Monoclinic RuIr3O8 from first principles

The starting structure is that of IrO2 (P4_2/mnm), with 1/4 of the Ir replaced by Ru in one ordered arrangement.

VASP relaxed the cell in r2SCAN, with PBE PAW potentials (O, Ru_pv, Ir), a 520 eV cutoff, Gaussian smearing of 0.1 eV. A copy was also relaxed with LDA (VASP) and the machine-learned potential MACE-MPA-0.

Computing times, on virtual CPUs of a shared server
Method | k-points | One run
r2SCAN (VASP) | 6×6×7 | not given
r2SCAN (GPAW) | 6×6×7 | 9.2 min on 8 CPUs
LDA (VASP) | 6×6×7 | not given
TPSS (VASP) | 6×6×7 | not given
MACE-MPA-0 | n/a | under 1 s on 1 CPU
One run is the wall time to compute the 12-atom cell from scratch, at fixed geometry with those k-points, plus any analysis of its bands, orbitals and charges, which differs between methods.

The density of states is a broadened average over interpolated bands, and can be 20% or more from the value at the Fermi level itself.

The crystal is monoclinic (C2/m). Its primitive cell in POSCAR format:
RuIr3O8
1.0
4.4999 -3.1622 0.0018
4.4999 3.1622 0.0018
0.0018 0 4.5009
O Ru Ir
8 1 3
Direct
0.1564 0.6526 0.3089
0.154 0.154 0.1911
0.3474 0.8436 0.6911
0.846 0.846 0.8089
0.6526 0.1564 0.3089
0.6531 0.6531 0.1949
0.8436 0.3474 0.6911
0.3469 0.3469 0.8051
0.5 0.5 0.5
0 0 0.5
0.5 0 0
0 0.5 0

Property | Method and value
Formation energy (eV/atom) | r2SCAN gives −1.020, LDA gives −1.271, MACE-MPA-0 gives −0.999
Bulk modulus (GPa) | MACE-MPA-0 gives 255
Density of states within 0.4 eV of E_F (states/eV per atom) | r2SCAN gives 0.46, LDA gives 0.45

At 0 K, LDA finds no imaginary vibration at the zone centre.